Relaxed structures: Ti7C2N5

Films of Ti7C2N5 were cut with (001) or (100) faces. Each has the bulk's composition, and bare surfaces. Indices refer to the conventional cell of the ordered crystal (C2/m). On the cubic axes of the simpler crystal in which C and N aren't told apart, (001) is of the type {210} and (100) is of the type {310}. The in-plane lattice was held at the bulk's, and all atoms relaxed.

The (001) surface of Ti7C2N5 (C2/m), 13.2 Å film, relaxed in PBEsol (VASP):
28
Lattice="5.1899 0 0 -1.7163 3.856 0 0 0 25.287" pbc="T T F"
N 2.683 1.194 6.533
Ti 1.821 3.121 6.66
C 3.446 3.844 7.402
Ti 4.243 1.888 7.57
Ti 1.663 0.74 8.284
N 0.888 2.705 8.35
N 3.464 1.542 9.339
Ti 2.612 3.472 9.385
N 0.878 0.391 10.266
Ti 0.063 2.338 10.261
Ti 2.603 1.158 11.196
C 1.748 3.088 11.237
N -0.847 1.933 12.171
Ti 3.463 3.851 12.18
N 1.747 0.778 13.116
Ti 0.911 2.716 13.107
C 2.626 3.479 14.05
Ti 3.488 1.552 14.091
Ti 0.838 0.373 15.026
N 0.023 2.32 15.021
N 2.627 1.169 15.948
Ti 1.762 3.094 15.902
N 0.013 0.006 16.937
Ti -0.762 1.971 17.003
Ti 1.848 0.822 17.717
C 0.928 2.723 17.885
Ti 2.553 3.446 18.627
N 3.408 1.517 18.754

The (100) surface of Ti7C2N5 (C2/m), 9.4 Å film, relaxed in PBEsol (VASP):
28
Lattice="4.2207 0 0 0 6.6888 0 0 0 21.7763" pbc="T T F"
N 2.11 5.205 6.517
Ti 0 5.154 6.689
N 0 3.33 7.216
Ti 2.11 3.351 7.339
C 2.11 1.364 7.831
Ti 0 1.433 7.995
Ti 2.11 6.082 8.421
N 0 6.03 8.487
C 2.11 4.024 9.233
Ti 0 4.049 9.256
N 0 2.004 9.882
Ti 2.11 1.999 9.95
Ti 0 6.654 10.537
N 2.11 6.675 10.515
Ti 2.11 4.727 11.239
N 0 4.707 11.261
Ti 0 2.694 11.827
N 2.11 2.689 11.894
Ti 2.11 0.643 12.52
C 0 0.668 12.543
N 2.11 5.351 13.289
Ti 0 5.3 13.355
Ti 2.11 3.26 13.781
C 0 3.329 13.945
Ti 0 1.341 14.438
N 2.11 1.363 14.56
Ti 2.11 6.227 15.087
N 0 6.176 15.26
